Crystal record: BaRhIrSi2 (I-4m2)

This crystal was derived from BaRhIrSn2 (I-4m2) by replacing Sn by Si.

Method
Structure relaxed by r2SCAN in a DFT program. Relaxed separately: PBEsol.

Computing times, on virtual CPUs of a shared AMD EPYC server
Method | k-points | One run
r2SCAN | 8×8×8 | 57 s on 1 CPU
PBEsol | 8×8×8 | 37 s on 1 CPU
r2SCAN+rVV10+SOC | 8×8×8 | 1.8 min on 1 CPU
HSE06 | 7×7×7 | 68 s on 4 CPUs
One run is the wall time to compute the 5-atom cell from scratch, at fixed geometry with those k-points, plus any analysis of its bands, orbitals and charges, which differs between methods.

The plasma energy is the unscreened one, from the bands' slopes on the Fermi surface, which was sampled on a fine grid of its own, and not on the k-mesh. It is not the plasmon's energy, which is shifted by transitions between bands. Among metals that have been measured, Drude fits to optical data mostly come within 10% of such values for simple and noble metals. They are up to about 40% lower for transition metals and their compounds, and lower still for strongly correlated ones. The mean over directions is a root mean square. Spin-orbit coupling can matter with Ir: in tests on metals with 5d elements, it lowered the plasma energy by 5% typically and 17% at most. The resistivity is only the part that phonons cause in a perfect, ordered crystal, by the Boltzmann equation with harmonic phonons and no thermal expansion. In tests, half of 74 compounds measured 1.1 to 2 times r2SCAN's value, or 1.2 to 2.1 times PBEsol's, in part from their defects. A quarter measured more, carbides often several times as much, and a few about a third less than was computed. Spin-orbit coupling is left out, and can matter with Ir: in tests with Ta, W, Re, Ir and Pt, leaving it out put the resistivity 4 to 36% low. The mean over directions is the inverse of the mean conductivity, and is near a polycrystal's value.

Structure
The crystal is tetragonal (I-4m2). Its primitive cell in extended XYZ format, in Å:
5
Lattice="-4.1097 0 0 0 4.1097 0 2.0548 -2.0548 -6.0986" pbc="T T T"
Rh 0 2.055 -3.049
Si -2.055 2.055 -1.883
Si 0 0 -4.216
Ba 0 0 0
Ir -2.055 0 -3.049

Stability
At 0 K, r2SCAN finds no imaginary vibration in a supercell of 135 atoms.

Properties
Method | Formation energy (eV/atom) | Volume per atom (Å³) | Resistivity from phonons at 300 K (mean over directions), in μΩ cm | Drude plasma energy (mean over directions), in eV
r2SCAN | −0.927 | 20.60 | 17.2 | 3.25
PBEsol | −0.862 | 19.65 | 18.5 | 3.38

It has no band gap in r2SCAN. It has none in HSE06 either.